Relaxed structures: NbWS4

The amount of Cl in NbWS4 was varied, by putting it in place of one S atom (next to 3 Nb) in cells of 24 and 6 atoms. In each cell the atoms and the lattice relaxed.

Cl substituting for S (next to 3 Nb) in NbWS4 (P-6m2), 6.25% Cl, relaxed in PBE+D3(BJ) (VASP):
{"group": "P3m1", "cell": {"a": 6.441, "c": 12.049}, "sites": [["Cl", "1a", 0, 0, 0.8663], ["Nb", "1b", "1/3", "2/3", 0.0023], ["Nb", "3d", 0.3465, 0.1732, 0.0019], ["S", "1a", 0, 0, 0.1275], ["S", "1b", "1/3", "2/3", 0.3704], ["S", "1b", "1/3", "2/3", 0.6277], ["S", "3d", 0.0019, 0.5009, 0.8683], ["S", "3d", 0.3329, 0.1664, 0.3704], ["S", "3d", 0.334, 0.167, 0.6276], ["S", "3d", 0.5002, 0.0004, 0.1351], ["W", "1a", 0, 0, 0.4992], ["W", "3d", 0.0001, 0.5001, 0.4989]]}

Cl substituting for S (next to 3 Nb) in NbWS4 (P-6m2), 25% Cl, relaxed in PBE+D3(BJ) (VASP):
6
Lattice="3.1951 0 0 -1.5975 2.767 0 0 0 12.2722" pbc="T T T"
Nb 0 0 0.065
S 0 1.845 1.656
S 0 0 4.545
W 0 1.845 6.108
S 0 0 7.666
Cl 0 1.845 10.641
